Magnetic moments of GdMo2Co10 (Immm)

The starting structure is Materials Project mp-1225713.

VASP relaxed the atoms and the lattice in PBE+U, with PBE PAW potentials (Co, Mo_pv, Gd), a 520 eV cutoff, Gaussian smearing of 0.1 eV, U = 6 eV on Gd f and 6×6×6 k-points along the computed cell's own vectors. The spins are collinear and spin–orbit coupling is left out, so no moment has an orbital part. An atom's moment is the part within a sphere round it, so the atoms' moments needn't add up to the cell's. In a test, such moments on V to Ni lay typically 0.2 to 0.4 μB from measured ordered moments. In a test, a search of spin orders like the one below ended with antiparallel spins for three in four known antiferromagnets, and with parallel ones for seven in eight ferromagnets.

Computing times, on virtual CPUs of a shared Intel Xeon server
Method | k-points | Work | Runs | Total CPU time
PBE+U (VASP) | 6×6×6 | 1 cell of 13 atoms, relaxed | 5 | 33 h
A total includes any relaxation, mostly from another method's geometry, and further runs for band edges, spin states, other properties or references, whose cells and meshes can differ.

The PBE+U formation energy is against the pure elements, each relaxed by the same method, and has no fitted corrections. In a test on known compounds, such values lay typically 0.05 eV per atom from measured enthalpies, and over 0.18 in one case of ten. It doesn't show whether the crystal is stable against other compounds.

The crystal is orthorhombic, Immm (No. 71), with a = 4.678 Å, b = 8.437 Å, c = 8.448 Å. These and the sites are of the conventional cell, and the computed one has 13 atoms.

Element | Site | Position | Spin moment in PBE+U (μB)
Co | 4h | 1/2, 0.2124, 0 | 1.46
Co | 4j | 1/2, 0, 0.2219 | 1.07
Co | 8k | 1/4, 1/4, 1/4 | 1.30
Co | 4g | 0, 0.3599, 0 | 1.64
Mo | 4i | 0, 0, 0.3594 | −0.21
Gd | 2a | 0, 0, 0 | −7.01

Net spin moment of the 13-atom cell: PBE+U gives 5.46 μB
Formation energy: PBE+U gives −0.021 eV/atom
Volume: PBE+U gives 12.82 Å³ per atom

In PBE+U the state given has antiparallel spins that don't cancel, and no gap or one of under 0.1 eV. Its spins started with sizes of 2.5 μB on Co and 7 μB on Gd. The crystal was first relaxed from a start with the spin of Gd opposed to those of the 3d metals, and two other patterns of signs were then tried at that geometry. The first state is the one given. The nearest other had parallel spins, with a net moment of 19.55 μB for this cell, and lay 15 meV per atom of Co or Gd above it. An order that wasn't tried may lie lower. The relaxation kept the symmetry of the atoms and their starting spins. Any distortions of under 0.02 Å were then averaged out.

The measured saturation moment per atom is 0.1462 μB at 4 K (Zeng et al., 1994; on samples of about this composition whose sites are disordered; it includes the orbital moment), while PBE+U gives 0.42 μB.